Computed properties of ZnGeN2 (P63/mmc)

This crystal was derived from CoCN2 (P63/mmc) by replacing C by Ge, then replacing Co by Zn.

PBEsol: plane-wave DFT (our DFT code), gave the structure
PET-OMat-S: machine-learned potential, relaxed for itself
r2SCAN: meta-GGA DFT (our DFT code), relaxed for itself
HSE06: hybrid DFT (our DFT code), relaxed for itself

Computing times, on virtual CPUs of a shared AMD EPYC server
Method | k-points | One run
PBEsol (our DFT code) | 15×15×3 | 21 s on 1 CPU
r2SCAN (our DFT code) | 15×15×3 | 20 s on 1 CPU
HSE06 (our DFT code) | 12×12×3 | 87 s on 6 CPUs
PET-OMat-S | n/a | under 1 s on 1 CPU
One run is the wall time to compute the 8-atom cell from scratch, at fixed geometry with those k-points, plus any analysis of its bands, orbitals and charges, which differs between methods.

The cell's proportions changed by 23% as it relaxed. A machine-learned potential finds that this structure, once disturbed, distorts and gains at least 659 meV per atom. The density of states is a broadened average over interpolated bands, and can be 20% or more from the value at the Fermi level itself.

Property | PBEsol | PET-OMat-S | r2SCAN | HSE06
Formation energy (eV/atom) | 0.657 | 0.642 | 0.658 | 0.804
Volume per atom (Å³) | 13.01 | 13.80 | 13.42 | 13.66
Density of states at E_F (states/eV per atom) | 0.25 | n/a | 0.12 | n/a
Highest phonon at Γ (cm⁻¹) | 907 | 894 | 986 | 1022

It has no band gap in PBEsol, and the states at the Fermi level are mainly N p. With 20×20×5 k-points in place of 15×15×3, PBEsol gives a density of states at E_F of 0.29 states/eV per atom. Local-orbital LDA in the program CP2K disagrees on the formation energy, giving 0.437 eV/atom.

A sample of this composition has been made, with a cell that fits Pna21 (Blanton et al., 2017).

At 0 K, PBEsol finds it unstable against strain. In PBEsol it is unstable against its elements.

The crystal is hexagonal (P63/mmc). Its primitive cell in extended XYZ format, in Å:
8
Lattice="3.3228 0 0 -1.6614 2.8777 0 0 0 10.8826" pbc="T T T"
Ge 0 1.918 2.721
Ge 1.661 0.959 8.162
N 0 1.918 1.007
N 1.661 0.959 9.875
N 1.661 0.959 6.449
N 0 1.918 4.434
Zn 0 0 0
Zn 0 0 5.441